Relaxed structures: LaIr3Ge2

One point defect at a time was put into LaIr3Ge2: Ge vacancy; La vacancy; Ir vacancy. The perfect cell has 36 atoms. Its lattice was held, and the atoms relaxed.

LaIr3Ge2 (P6/mmm), relaxed in r2SCAN:
{"group": "P6/mmm", "cell": {"a": 5.687, "c": 3.792}, "sites": [["Ge", "2c", "1/3", "2/3", 0], ["Ir", "3g", 0, 0.5, 0.5], ["La", "1a", 0, 0, 0]]}

A neutral Ge vacancy in LaIr3Ge2 (P6/mmm), 36-atom cell, relaxed in r2SCAN:
{"group": "R32", "cell": {"a": 9.85, "c": 22.75}, "sites": [["Ge", "3b", 0, 0, 0.5], ["Ge", "6c", 0, 0, 0.1689], ["Ge", "6c", 0, 0, 0.3345], ["Ge", "9d", 0, 0.6758, 0], ["Ge", "9e", 0, 0.6614, 0.5], ["Ir", "18f", 0.0013, 0.8384, 0.9154], ["Ir", "18f", 0.0014, 0.8338, 0.2516], ["Ir", "18f", 0.0026, 0.8336, 0.4169], ["La", "9d", 0, 0.3223, 0], ["La", "9e", 0, 0.3308, 0.5]]}

A neutral Ge vacancy in LaIr3Ge2 (P6/mmm), 36-atom cell, relaxed in PBEsol:
{"group": "R32", "cell": {"a": 9.754, "c": 22.815}, "sites": [["Ge", "3a", 0, 0, 0], ["Ge", "6c", 0, 0, 0.1656], ["Ge", "6c", 0, 0, 0.3317], ["Ge", "9d", 0, 0.6611, 0], ["Ge", "9e", 0, 0.6735, 0.5], ["Ir", "18f", 0.0012, 0.8386, 0.4162], ["Ir", "18f", 0.0015, 0.834, 0.7513], ["Ir", "18f", 0.0025, 0.8336, 0.917], ["La", "9d", 0, 0.3309, 0], ["La", "9e", 0, 0.3219, 0.5]]}

A neutral La vacancy in LaIr3Ge2 (P6/mmm), 36-atom cell, relaxed in r2SCAN:
{"group": "R-3m", "cell": {"a": 9.85, "c": 22.75}, "sites": [["Ge", "18f", 0, 0.3164, 0], ["Ge", "18g", 0, 0.3293, 0.5], ["Ir", "18h", 0, 0.5, 0.9213], ["Ir", "18h", 0.0086, 0.5043, 0.2484], ["Ir", "18h", 0.0106, 0.5053, 0.4196], ["La", "3b", 0, 0, 0.5], ["La", "6c", 0, 0, 0.1531], ["La", "6c", 0, 0, 0.3292]]}

A neutral La vacancy in LaIr3Ge2 (P6/mmm), 36-atom cell, relaxed in PBEsol:
{"group": "R-3m", "cell": {"a": 9.754, "c": 22.815}, "sites": [["Ge", "18f", 0, 0.3153, 0], ["Ge", "18g", 0, 0.3289, 0.5], ["Ir", "18h", 0.0003, 0.5002, 0.9217], ["Ir", "18h", 0.0089, 0.5044, 0.2483], ["Ir", "18h", 0.0111, 0.5056, 0.4197], ["La", "3b", 0, 0, 0.5], ["La", "6c", 0, 0, 0.1552], ["La", "6c", 0, 0, 0.3299]]}

A neutral Ir vacancy in LaIr3Ge2 (P6/mmm), 36-atom cell, relaxed in r2SCAN:
{"group": "C2/m", "cell": {"a": 16.198, "b": 9.85, "c": 9.479, "beta": 122.58}, "sites": [["Ge", "8j", 0.0812, 0.3326, 0.4187], ["Ge", "8j", 0.0831, 0.1679, 0.9168], ["Ge", "8j", 0.2488, 0.3372, 0.251], ["Ir", "2a", 0, 0, 0], ["Ir", "4e", 0.25, 0.25, 0], ["Ir", "4f", 0.25, 0.25, 0.5], ["Ir", "4i", 0.1596, 0.5, 0.3378], ["Ir", "4i", 0.17, 0, 0.8419], ["Ir", "8j", 0.0824, 0.2456, 0.6636], ["Ir", "8j", 0.0842, 0.2488, 0.1673], ["La", "4i", 0.0832, 0.5, 0.9186], ["La", "4i", 0.0833, 0, 0.4152], ["La", "4i", 0.2485, 0, 0.2495]]}

A neutral Ir vacancy in LaIr3Ge2 (P6/mmm), 36-atom cell, relaxed in PBEsol:
{"group": "C2/m", "cell": {"a": 16.219, "b": 9.754, "c": 9.463, "beta": 123.17}, "sites": [["Ge", "8j", 0.0812, 0.3342, 0.4192], ["Ge", "8j", 0.0829, 0.1683, 0.9167], ["Ge", "8j", 0.2491, 0.3368, 0.2511], ["Ir", "2a", 0, 0, 0], ["Ir", "4e", 0.25, 0.25, 0], ["Ir", "4f", 0.25, 0.25, 0.5], ["Ir", "4i", 0.1605, 0.5, 0.3371], ["Ir", "4i", 0.1694, 0, 0.8411], ["Ir", "8j", 0.0822, 0.2456, 0.6635], ["Ir", "8j", 0.0842, 0.249, 0.1677], ["La", "4i", 0.0832, 0, 0.4154], ["La", "4i", 0.0835, 0.5, 0.9198], ["La", "4i", 0.2474, 0, 0.2489]]}
